Relaxed structures from a DFT study of Cd on In's site in InP (F-43m)

They can include metastable forms and reference structures, such as a clean host or a free molecule. Learned potentials proposed many of the starting structures, and made any amorphous part.

A periodic cell (CdIn26P27, charge -1), relaxed in r2SCAN+rVV10:
54
Lattice="-8.8286 0 8.8286 0 8.8286 8.8286 -8.8286 8.8286 0" pbc="T T T"
In -5.889 2.948 2.941
P -4.413 4.416 4.416
P -7.358 7.355 4.406
P -10.302 10.301 4.41
In -2.938 2.949 5.889
In -5.889 5.897 5.886
In -8.829 8.832 5.877
P -7.354 4.409 7.354
P -10.3 7.353 7.356
P -4.407 7.354 7.359
P -13.245 10.301 7.355
P -7.356 10.298 7.358
P -10.299 13.251 7.359
Cd -8.825 0.005 8.83
In -8.83 5.879 8.828
In -11.779 8.831 8.827
In -5.878 8.831 8.829
In -14.726 11.764 8.848
In -8.829 11.782 8.829
In -11.76 14.73 8.856
P -10.303 4.409 10.306
P -13.249 7.355 10.3
P -7.357 7.352 10.301
P -16.189 10.302 10.296
P -10.3 10.297 10.301
P -4.41 10.301 10.305
P -13.243 13.238 10.297
P -7.355 13.249 10.3
P -10.302 16.189 10.303
In -11.769 5.898 11.77
In -8.829 8.83 11.78
In -14.729 8.859 11.755
In -17.634 11.764 11.76
In -11.778 11.776 11.777
In -14.711 14.71 11.774
In -8.855 14.729 11.757
In -11.762 17.639 11.763
P -13.241 10.29 13.244
P -7.354 10.3 13.248
P -16.187 13.239 13.244
P -10.295 13.237 13.244
P -13.242 16.182 13.244
P -10.299 7.355 13.254
In -11.756 8.858 14.731
In -14.708 11.776 14.708
In -8.852 11.761 14.727
In -17.63 14.731 14.728
In -11.775 14.708 14.71
In -14.722 17.64 14.722
P -10.292 10.297 16.195
P -13.241 13.237 16.191
P -16.18 16.189 16.183
In -11.759 11.762 17.636
In -14.726 14.73 17.63

A periodic cell (CdIn26P27, charge +1), relaxed in r2SCAN+rVV10:
54
Lattice="-8.8286 0 8.8286 0 8.8286 8.8286 -8.8286 8.8286 0" pbc="T T T"
In -5.849 2.953 2.985
In -5.878 8.692 2.95
P -4.412 4.501 4.418
P -7.458 7.378 4.374
P -10.334 10.326 4.364
In -5.838 6.047 5.84
In -2.987 8.679 5.841
In -8.791 14.577 5.848
In -2.974 2.962 5.852
In -8.877 8.901 5.868
In -5.89 11.742 5.888
In -8.71 2.988 6.011
P -7.318 4.653 7.311
P -10.336 7.41 7.321
P -13.291 10.325 7.318
P -7.355 10.283 7.36
P -10.307 13.194 7.352
P -4.369 7.38 7.464
P -9.641 1.68 8.026
In -5.988 3.011 8.688
In -8.829 6.037 8.829
In -11.789 8.902 8.778
In -8.825 11.754 8.833
In -5.831 14.561 8.79
In -5.867 8.902 8.882
In -11.803 14.583 8.871
Cd -8.77 16.99 8.884
In -11.651 2.991 8.956
P -8.011 1.733 9.636
P -13.286 7.38 10.194
P -10.346 4.654 10.34
P -7.321 7.41 10.338
P -10.298 10.282 10.302
P -4.359 10.322 10.343
P -13.332 13.126 10.306
P -7.339 13.19 10.317
P -10.397 15.976 10.426
In -8.961 3.009 11.662
In -11.824 6.046 11.815
In -8.778 8.9 11.792
In -11.769 11.743 11.766
In -8.863 14.559 11.83
In -14.721 14.691 11.763
In -11.777 17.602 11.784
P -13.255 10.256 13.23
P -16.177 13.126 13.152
P -13.241 16.131 13.243
P -10.198 7.376 13.285
P -7.32 10.321 13.302
P -10.309 13.113 13.344
In -11.765 14.689 14.722
In -14.703 17.6 14.706
P -16.065 15.973 16.081
P -13.141 13.111 16.178

A periodic cell (CdIn63P64, charge -1), relaxed in r2SCAN+rVV10:
128
Lattice="-11.7714 0 11.7714 0 11.7714 11.7714 -11.7714 11.7714 0" pbc="T T T"
In -5.883 2.942 2.94
In -8.833 5.892 2.938
P -4.415 4.417 4.415
P -7.358 7.36 4.413
P -10.3 10.3 4.406
P -13.245 13.246 4.408
In -8.832 2.942 5.889
In -2.939 2.942 5.882
In -5.886 5.89 5.885
In -8.833 8.835 5.881
In -11.772 11.772 5.874
P -7.356 4.417 7.356
P -10.3 7.357 7.354
P -4.414 7.36 7.357
P -13.242 10.301 7.354
P -7.356 10.301 7.355
P -16.187 13.244 7.355
P -10.302 13.242 7.355
P -13.243 16.19 7.356
In -5.888 2.942 8.831
In -8.832 5.885 8.831
In -2.938 5.893 8.832
In -11.774 8.827 8.826
In -5.882 8.835 8.833
In -14.717 11.771 8.826
In -8.827 11.774 8.826
In -11.77 14.718 8.826
P -10.298 4.41 10.297
P -13.242 7.356 10.301
P -7.355 7.357 10.3
P -16.187 10.301 10.3
P -10.3 10.3 10.299
P -4.408 10.299 10.3
P -19.133 13.246 10.297
P -13.243 13.243 10.299
P -7.355 13.242 10.302
P -16.187 16.189 10.3
P -10.301 16.188 10.301
P -13.244 19.137 10.299
Cd -11.77 0.003 11.771
In -11.772 5.875 11.771
In -14.716 8.828 11.769
In -8.827 8.827 11.773
In -17.668 11.772 11.77
In -11.772 11.772 11.771
In -5.875 11.772 11.773
In -20.613 14.703 11.793
In -14.716 14.718 11.772
In -8.827 14.717 11.77
In -17.657 17.659 11.777
In -11.772 17.669 11.771
In -14.701 20.615 11.797
P -13.246 4.409 13.245
P -16.188 7.357 13.243
P -10.302 7.355 13.242
P -19.135 10.3 13.243
P -13.243 10.3 13.243
P -7.355 10.301 13.243
P -22.071 13.246 13.243
P -16.187 13.242 13.241
P -10.3 13.243 13.243
P -4.409 13.246 13.245
P -19.126 16.188 13.241
P -13.242 16.188 13.241
P -7.356 16.189 13.243
P -16.188 19.127 13.242
P -10.299 19.136 13.243
P -13.244 22.073 13.243
In -14.711 5.885 14.711
In -17.661 8.835 14.71
In -11.77 8.828 14.716
In -20.615 11.797 14.699
In -14.716 11.774 14.716
In -8.826 11.771 14.717
In -23.52 14.702 14.701
In -17.66 14.716 14.714
In -11.773 14.717 14.716
In -20.599 17.654 14.715
In -14.716 17.66 14.716
In -17.654 20.599 14.716
In -11.796 20.614 14.7
In -14.702 23.521 14.701
P -13.243 7.357 16.189
P -16.187 10.301 16.188
P -10.3 10.301 16.188
P -19.127 13.242 16.187
P -13.241 13.242 16.188
P -7.355 13.244 16.188
P -22.073 16.188 16.188
P -16.185 16.183 16.186
P -10.3 16.189 16.187
P -19.129 19.127 16.185
P -13.243 19.127 16.187
P -16.188 22.073 16.188
In -14.71 8.835 17.661
In -17.658 11.779 17.657
In -11.771 11.772 17.669
In -20.599 14.716 17.654
In -14.715 14.715 17.661
In -23.536 17.659 17.657
In -17.657 17.656 17.657
In -11.778 17.658 17.657
In -20.598 20.599 17.66
In -14.716 20.599 17.654
In -17.657 23.538 17.657
P -13.244 10.299 19.137
P -16.187 13.242 19.127
P -10.298 13.245 19.134
P -19.128 16.184 19.129
P -13.241 16.187 19.126
P -22.071 19.127 19.127
P -16.185 19.127 19.129
P -19.126 22.072 19.127
In -14.7 11.796 20.615
In -17.653 14.715 20.6
In -11.794 14.701 20.613
In -20.598 17.66 20.598
In -14.715 17.653 20.599
In -23.517 20.615 20.614
In -17.66 20.599 20.598
In -20.612 23.521 20.612
P -13.242 13.244 22.072
P -16.188 16.188 22.074
P -19.126 19.127 22.072
P -22.069 22.073 22.07
In -14.701 14.701 23.52
In -17.657 17.659 23.537
In -20.613 20.615 23.517

A periodic cell (CdIn26P27, charge -1), relaxed in HSE06:
54
Lattice="-8.8286 0 8.8286 0 8.8286 8.8286 -8.8286 8.8286 0" pbc="T T T"
In -5.889 2.948 2.941
P -4.413 4.416 4.416
P -7.358 7.355 4.406
P -10.302 10.301 4.41
In -2.938 2.949 5.889
In -5.889 5.897 5.886
In -8.829 8.832 5.877
P -7.354 4.409 7.354
P -10.3 7.353 7.356
P -4.407 7.354 7.359
P -13.245 10.301 7.355
P -7.356 10.298 7.358
P -10.299 13.251 7.359
Cd -8.825 0.005 8.83
In -8.83 5.879 8.828
In -11.779 8.831 8.827
In -5.878 8.831 8.829
In -14.726 11.764 8.848
In -8.829 11.782 8.829
In -11.76 14.73 8.856
P -10.303 4.409 10.306
P -13.249 7.355 10.3
P -7.357 7.352 10.301
P -16.189 10.302 10.296
P -10.3 10.297 10.301
P -4.41 10.301 10.305
P -13.243 13.238 10.297
P -7.355 13.249 10.3
P -10.302 16.189 10.303
In -11.769 5.898 11.77
In -8.829 8.83 11.78
In -14.729 8.859 11.755
In -17.634 11.764 11.76
In -11.778 11.776 11.777
In -14.711 14.71 11.774
In -8.855 14.729 11.757
In -11.762 17.639 11.763
P -13.241 10.29 13.244
P -7.354 10.3 13.248
P -16.187 13.239 13.244
P -10.295 13.237 13.244
P -13.242 16.182 13.244
P -10.299 7.355 13.254
In -11.756 8.858 14.731
In -14.708 11.776 14.708
In -8.852 11.761 14.727
In -17.63 14.731 14.728
In -11.775 14.708 14.71
In -14.722 17.64 14.722
P -10.292 10.297 16.195
P -13.241 13.237 16.191
P -16.18 16.189 16.183
In -11.759 11.762 17.636
In -14.726 14.73 17.63

A periodic cell (CdIn26P27, net moment 1 μB), relaxed in HSE06:
54
Lattice="-8.8286 0 8.8286 0 8.8286 8.8286 -8.8286 8.8286 0" pbc="T T T"
In -2.933 0.005 2.932
In -5.888 2.952 2.942
P -4.414 4.412 4.414
P -7.357 7.354 4.41
P -10.296 10.299 4.412
In -5.895 0.005 5.895
In -2.943 2.952 5.885
In -11.77 5.888 5.887
In -5.888 5.898 5.885
In -8.826 8.833 5.882
P -7.354 4.41 7.356
P -10.298 7.353 7.358
P -4.411 7.351 7.358
P -13.244 10.298 7.361
P -7.354 10.297 7.357
P -10.3 13.24 7.357
Cd -8.826 0.01 8.83
In -8.829 5.886 8.829
In -11.774 8.833 8.83
In -5.881 8.832 8.827
In -14.728 11.773 8.848
In -8.829 11.778 8.829
In -11.767 14.726 8.843
P -10.302 4.409 10.304
P -13.247 7.355 10.3
P -7.356 7.353 10.301
P -16.187 10.292 10.299
P -10.3 10.297 10.302
P -4.412 10.299 10.299
P -13.243 13.236 10.303
P -7.357 13.241 10.3
P -10.304 16.168 10.306
In -11.772 5.9 11.77
In -5.885 5.89 11.771
In -8.831 8.832 11.776
In -14.724 8.858 11.761
In -17.636 11.774 11.758
In -11.776 11.776 11.778
In -8.845 14.725 11.768
P -10.3 7.353 13.248
P -13.241 10.291 13.245
P -7.36 10.297 13.246
P -16.182 13.236 13.242
P -10.3 13.235 13.247
P -13.241 16.181 13.244
In -11.76 8.856 14.727
In -14.707 11.777 14.71
In -8.849 11.771 14.729
In -17.642 14.726 14.718
P -10.295 10.289 16.19
P -13.238 13.236 16.186
P -16.18 16.168 16.18
In -11.757 11.771 17.637
In -14.719 14.726 17.641

A periodic cell (CdIn26P27, charge +1), relaxed in HSE06:
54
Lattice="-8.8286 0 8.8286 0 8.8286 8.8286 -8.8286 8.8286 0" pbc="T T T"
In -5.856 2.945 2.974
In -5.822 8.629 3.008
P -4.413 4.483 4.417
P -7.452 7.364 4.384
P -10.325 10.328 4.365
In -3.086 8.604 5.742
In -5.853 6.003 5.85
In -2.967 2.952 5.859
In -8.874 8.898 5.871
In -5.9 11.749 5.9
In -8.783 14.594 5.862
In -8.714 2.987 6.013
P -7.32 4.632 7.322
P -10.333 7.407 7.325
P -13.292 10.328 7.329
P -10.309 13.205 7.349
P -7.361 10.286 7.363
P -4.381 7.365 7.452
P -9.614 1.718 8.048
In -5.983 3.012 8.713
In -8.827 6.028 8.83
In -11.788 8.899 8.782
In -8.826 11.765 8.831
In -5.843 14.573 8.783
In -11.646 2.988 8.947
In -5.869 8.901 8.874
In -11.794 14.594 8.876
Cd -8.799 17.039 8.858
P -7.997 1.759 9.655
P -13.275 7.365 10.203
P -10.335 4.632 10.337
P -7.322 7.411 10.336
P -10.295 10.286 10.296
P -4.358 10.321 10.331
P -13.32 13.141 10.31
P -7.34 13.198 10.316
P -10.391 16.001 10.413
In -8.94 3.012 11.671
In -11.81 6.003 11.802
In -8.784 8.901 11.789
In -11.756 11.749 11.758
In -8.872 14.573 11.814
In -14.716 14.698 11.77
In -11.775 17.611 11.784
P -13.271 10.274 13.215
P -16.176 13.142 13.166
P -13.237 16.142 13.248
P -10.208 7.364 13.273
P -7.328 10.321 13.3
P -10.304 13.12 13.34
In -11.766 14.688 14.72
In -14.703 17.61 14.709
P -16.074 16 16.093
P -13.145 13.119 16.183

A periodic cell (CdIn26P27, charge -1), relaxed in DD-RSH-CAM:
54
Lattice="-8.8286 0 8.8286 0 8.8286 8.8286 -8.8286 8.8286 0" pbc="T T T"
In -5.889 2.948 2.941
P -4.413 4.416 4.416
P -7.358 7.355 4.406
P -10.302 10.301 4.41
In -2.938 2.949 5.889
In -5.889 5.897 5.886
In -8.829 8.832 5.877
P -7.354 4.409 7.354
P -10.3 7.353 7.356
P -4.407 7.354 7.359
P -13.245 10.301 7.355
P -7.356 10.298 7.358
P -10.299 13.251 7.359
Cd -8.825 0.005 8.83
In -8.83 5.879 8.828
In -11.779 8.831 8.827
In -5.878 8.831 8.829
In -14.726 11.764 8.848
In -8.829 11.782 8.829
In -11.76 14.73 8.856
P -10.303 4.409 10.306
P -13.249 7.355 10.3
P -7.357 7.352 10.301
P -16.189 10.302 10.296
P -10.3 10.297 10.301
P -4.41 10.301 10.305
P -13.243 13.238 10.297
P -7.355 13.249 10.3
P -10.302 16.189 10.303
In -11.769 5.898 11.77
In -8.829 8.83 11.78
In -14.729 8.859 11.755
In -17.634 11.764 11.76
In -11.778 11.776 11.777
In -14.711 14.71 11.774
In -8.855 14.729 11.757
In -11.762 17.639 11.763
P -13.241 10.29 13.244
P -7.354 10.3 13.248
P -16.187 13.239 13.244
P -10.295 13.237 13.244
P -13.242 16.182 13.244
P -10.299 7.355 13.254
In -11.756 8.858 14.731
In -14.708 11.776 14.708
In -8.852 11.761 14.727
In -17.63 14.731 14.728
In -11.775 14.708 14.71
In -14.722 17.64 14.722
P -10.292 10.297 16.195
P -13.241 13.237 16.191
P -16.18 16.189 16.183
In -11.759 11.762 17.636
In -14.726 14.73 17.63

A periodic cell (CdIn26P27, net moment 1 μB), relaxed in DD-RSH-CAM:
54
Lattice="-8.8286 0 8.8286 0 8.8286 8.8286 -8.8286 8.8286 0" pbc="T T T"
In -2.934 0.005 2.934
In -5.889 2.952 2.942
P -4.414 4.413 4.414
P -7.357 7.354 4.409
P -10.296 10.3 4.412
In -5.894 0.005 5.894
In -2.943 2.952 5.885
In -11.77 5.889 5.887
In -5.888 5.898 5.885
In -8.826 8.833 5.881
P -7.354 4.41 7.355
P -10.298 7.354 7.358
P -4.41 7.351 7.357
P -13.244 10.299 7.361
P -7.354 10.297 7.357
P -10.3 13.24 7.357
Cd -8.826 0.008 8.83
In -8.829 5.885 8.829
In -11.775 8.833 8.83
In -5.881 8.832 8.827
In -14.727 11.774 8.848
In -8.829 11.778 8.829
In -11.768 14.725 8.843
P -10.302 4.409 10.304
P -13.247 7.355 10.3
P -7.357 7.353 10.3
P -16.185 10.294 10.3
P -10.3 10.297 10.302
P -4.412 10.3 10.299
P -13.243 13.236 10.303
P -7.356 13.242 10.3
P -10.308 16.166 10.309
In -11.772 5.9 11.77
In -5.885 5.89 11.771
In -8.831 8.831 11.776
In -14.724 8.858 11.762
In -17.635 11.774 11.758
In -11.776 11.776 11.778
In -8.845 14.724 11.768
P -10.3 7.353 13.249
P -13.241 10.291 13.245
P -7.36 10.298 13.246
P -16.182 13.236 13.242
P -10.3 13.235 13.247
P -13.241 16.181 13.244
In -11.761 8.856 14.726
In -14.707 11.776 14.71
In -8.85 11.771 14.729
In -17.641 14.725 14.718
P -10.296 10.291 16.19
P -13.238 13.236 16.186
P -16.176 16.167 16.177
In -11.758 11.771 17.637
In -14.718 14.726 17.641

A periodic cell (CdIn26P27, charge +1), relaxed in DD-RSH-CAM:
54
Lattice="-8.8286 0 8.8286 0 8.8286 8.8286 -8.8286 8.8286 0" pbc="T T T"
In -5.852 2.947 2.98
In -5.868 8.679 2.962
P -4.413 4.491 4.416
P -7.459 7.377 4.375
P -10.329 10.33 4.362
In -5.836 6.04 5.838
In -3.014 8.658 5.814
In -2.972 2.956 5.856
In -8.877 8.901 5.869
In -5.892 11.745 5.891
In -8.786 14.581 5.853
In -8.709 2.988 6.019
P -7.313 4.653 7.309
P -10.335 7.406 7.322
P -13.294 10.328 7.325
P -7.357 10.287 7.359
P -10.308 13.197 7.351
P -4.372 7.379 7.466
P -9.634 1.685 8.032
In -5.992 3.012 8.694
In -8.829 6.027 8.829
In -11.787 8.902 8.779
In -8.825 11.758 8.832
In -5.833 14.563 8.786
In -5.87 8.904 8.881
In -11.801 14.584 8.874
Cd -8.779 16.995 8.876
In -11.643 2.99 8.955
P -8.008 1.739 9.64
P -13.285 7.379 10.194
P -10.348 4.653 10.346
P -7.321 7.405 10.336
P -10.298 10.286 10.301
P -4.355 10.324 10.336
P -13.33 13.127 10.305
P -7.34 13.194 10.317
P -10.402 15.982 10.428
In -8.955 3.009 11.66
In -11.824 6.04 11.816
In -8.778 8.902 11.789
In -11.766 11.745 11.765
In -8.868 14.563 11.827
In -14.719 14.689 11.766
In -11.777 17.608 11.785
P -13.26 10.26 13.225
P -16.18 13.128 13.155
P -13.24 16.135 13.245
P -10.196 7.375 13.282
P -7.327 10.325 13.303
P -10.304 13.11 13.346
In -11.765 14.685 14.72
In -14.703 17.607 14.706
P -16.061 15.98 16.079
P -13.139 13.109 16.181
